Relaxed structures: NaAcPb2Se4

In NaAcPb2Se4, every Na atom was replaced by Li, K or Ag. Each began in the structure of NaAcPb2Se4, and the atoms and the lattice relaxed within its symmetry.

NaAcPb2Se4 (I4/mmm), relaxed in r2SCAN+SOC:
{"group": "I4/mmm", "cell": {"a": 6.192, "c": 12.407}, "sites": [["Ac", "2b", 0, 0, 0.5], ["Na", "2a", 0, 0, 0], ["Pb", "4d", 0, 0.5, 0.25], ["Se", "4c", 0, 0.5, 0], ["Se", "4e", 0, 0, 0.2496]]}

LiAcPb2Se4 (I4/mmm), relaxed in PBEsol:
{"group": "I4/mmm", "cell": {"a": 6.094, "c": 12.069}, "sites": [["Ac", "2b", 0, 0, 0.5], ["Li", "2a", 0, 0, 0], ["Pb", "4d", 0, 0.5, 0.25], ["Se", "4c", 0, 0.5, 0], ["Se", "4e", 0, 0, 0.2429]]}

LiAcPb2Se4 (I4/mmm), relaxed in r2SCAN+SOC:
{"group": "I4/mmm", "cell": {"a": 6.16, "c": 12.226}, "sites": [["Ac", "2b", 0, 0, 0.5], ["Li", "2a", 0, 0, 0], ["Pb", "4d", 0, 0.5, 0.25], ["Se", "4c", 0, 0.5, 0], ["Se", "4e", 0, 0, 0.2438]]}

KAcPb2Se4 (I4/mmm), relaxed in PBEsol:
{"group": "I4/mmm", "cell": {"a": 6.208, "c": 12.489}, "sites": [["Ac", "2b", 0, 0, 0.5], ["K", "2a", 0, 0, 0], ["Pb", "4d", 0, 0.5, 0.25], ["Se", "4c", 0, 0.5, 0], ["Se", "4e", 0, 0, 0.2561]]}

KAcPb2Se4 (I4/mmm), relaxed in r2SCAN+SOC:
{"group": "I4/mmm", "cell": {"a": 6.28, "c": 12.641}, "sites": [["Ac", "2b", 0, 0, 0.5], ["K", "2a", 0, 0, 0], ["Pb", "4d", 0, 0.5, 0.25], ["Se", "4c", 0, 0.5, 0], ["Se", "4e", 0, 0, 0.2566]]}

AgAcPb2Se4 (I4/mmm), unstable to distortion according to a learned potential, relaxed in PBEsol:
{"group": "I4/mmm", "cell": {"a": 6.083, "c": 12.018}, "sites": [["Ac", "2b", 0, 0, 0.5], ["Ag", "2a", 0, 0, 0], ["Pb", "4d", 0, 0.5, 0.25], ["Se", "4c", 0, 0.5, 0], ["Se", "4e", 0, 0, 0.2405]]}

AgAcPb2Se4 (I4/mmm), unstable to distortion according to a learned potential, relaxed in r2SCAN+SOC:
{"group": "I4/mmm", "cell": {"a": 6.154, "c": 12.23}, "sites": [["Ac", "2b", 0, 0, 0.5], ["Ag", "2a", 0, 0, 0], ["Pb", "4d", 0, 0.5, 0.25], ["Se", "4c", 0, 0.5, 0], ["Se", "4e", 0, 0, 0.2437]]}

AgAcPb2Se4 (I4/mmm), held on the lattice of NaAcPb2Se4, relaxed in r2SCAN:
{"group": "I4/mmm", "cell": {"a": 6.199, "c": 12.423}, "sites": [["Ac", "2b", 0, 0, 0.5], ["Ag", "2a", 0, 0, 0], ["Pb", "4d", 0, 0.5, 0.25], ["Se", "4c", 0, 0.5, 0], ["Se", "4e", 0, 0, 0.2467]]}

AgAcPb2Se4 (I4/mmm), held on the lattice of NaAcPb2Se4, relaxed in PBEsol:
{"group": "I4/mmm", "cell": {"a": 6.129, "c": 12.269}, "sites": [["Ac", "2b", 0, 0, 0.5], ["Ag", "2a", 0, 0, 0], ["Pb", "4d", 0, 0.5, 0.25], ["Se", "4c", 0, 0.5, 0], ["Se", "4e", 0, 0, 0.244]]}

AgAcPb2Se4 (I4/mmm), held on the lattice of NaAcPb2Se4, relaxed in r2SCAN+SOC:
{"group": "I4/mmm", "cell": {"a": 6.192, "c": 12.407}, "sites": [["Ac", "2b", 0, 0, 0.5], ["Ag", "2a", 0, 0, 0], ["Pb", "4d", 0, 0.5, 0.25], ["Se", "4c", 0, 0.5, 0], ["Se", "4e", 0, 0, 0.2461]]}
